Relaxed structures: Rb2S

Films of Rb2S with (111) faces were cut to different thicknesses. Each has the bulk's composition, and bare surfaces. The in-plane lattice was held at the bulk's, and all atoms relaxed.

The (111) surface of Rb2S (Fm-3m), 4.5 Å film, relaxed in r2SCAN (VASP):
3
Lattice="5.4968 0 0 -2.7484 4.7604 0 0 0 15.2606" pbc="T T F"
Rb 0 0 6.49
S 2.748 1.587 7.63
Rb 0 3.174 8.77

The (111) surface of Rb2S (Fm-3m), 4.5 Å film, relaxed in PBE (Quantum ESPRESSO):
3
Lattice="5.5369 0 0 -2.7684 4.7951 0 0 0 15.2606" pbc="T T F"
Rb 0 0 6.48
S 2.768 1.598 7.63
Rb 0 3.197 8.78

The (111) surface of Rb2S (Fm-3m), 9.0 Å film, relaxed in r2SCAN (VASP):
6
Lattice="5.4968 0 0 -2.7484 4.7604 0 0 0 19.7817" pbc="T T F"
Rb 0 0 6.52
S 2.748 1.587 7.632
Rb 0 3.174 8.78
Rb 2.748 1.587 11.001
S 0 3.174 12.149
Rb 0 0 13.262

The (111) surface of Rb2S (Fm-3m), 9.0 Å film, relaxed in PBE (Quantum ESPRESSO):
6
Lattice="5.5369 0 0 -2.7684 4.7951 0 0 0 19.7817" pbc="T T F"
Rb 0 0 6.49
S 2.768 1.598 7.616
Rb 0 3.197 8.768
Rb 2.768 1.598 11.014
S 0 3.197 12.165
Rb 0 0 13.292

The (111) surface of Rb2S (Fm-3m), 13.6 Å film, relaxed in r2SCAN (VASP):
9
Lattice="5.4968 0 0 -2.7484 4.7604 0 0 0 24.3029" pbc="T T F"
Rb 0 0 6.536
S 2.748 1.587 7.648
Rb 0 3.174 8.79
Rb 2.748 1.587 11.024
S 0 3.174 12.151
Rb 0 0 13.279
Rb 0 3.174 15.513
S 0 0 16.654
Rb 2.748 1.587 17.767

The (111) surface of Rb2S (Fm-3m), 13.6 Å film, relaxed in PBE (Quantum ESPRESSO):
9
Lattice="5.5369 0 0 -2.7684 4.7951 0 0 0 24.3029" pbc="T T F"
Rb 0 0 6.487
S 2.768 1.598 7.614
Rb 0 3.197 8.763
Rb 2.768 1.598 11.017
S 0 3.197 12.151
Rb 0 0 13.286
Rb 0 3.197 15.54
S 0 0 16.688
Rb 2.768 1.598 17.816

The (111) surface of Rb2S (Fm-3m), 18.1 Å film, relaxed in r2SCAN (VASP):
12
Lattice="5.4968 0 0 -2.7484 4.7604 0 0 0 28.824" pbc="T T F"
Rb 0 0 6.551
S 2.748 1.587 7.664
Rb 0 3.174 8.806
Rb 2.748 1.587 11.039
S 0 3.174 12.167
Rb 0 0 13.29
Rb 0 3.174 15.534
S 0 0 16.657
Rb 2.748 1.587 17.785
Rb 0 0 20.018
S 2.748 1.587 21.16
Rb 0 3.174 22.273

The (111) surface of Rb2S (Fm-3m), 18.1 Å film, relaxed in PBE (Quantum ESPRESSO):
12
Lattice="5.5369 0 0 -2.7684 4.7951 0 0 0 28.824" pbc="T T F"
Rb 0 0 6.481
S 2.768 1.598 7.609
Rb 0 3.197 8.759
Rb 2.768 1.598 11.013
S 0 3.197 12.149
Rb 0 0 13.281
Rb 0 3.197 15.543
S 0 0 16.675
Rb 2.768 1.598 17.811
Rb 0 0 20.065
S 2.768 1.598 21.215
Rb 0 3.197 22.343
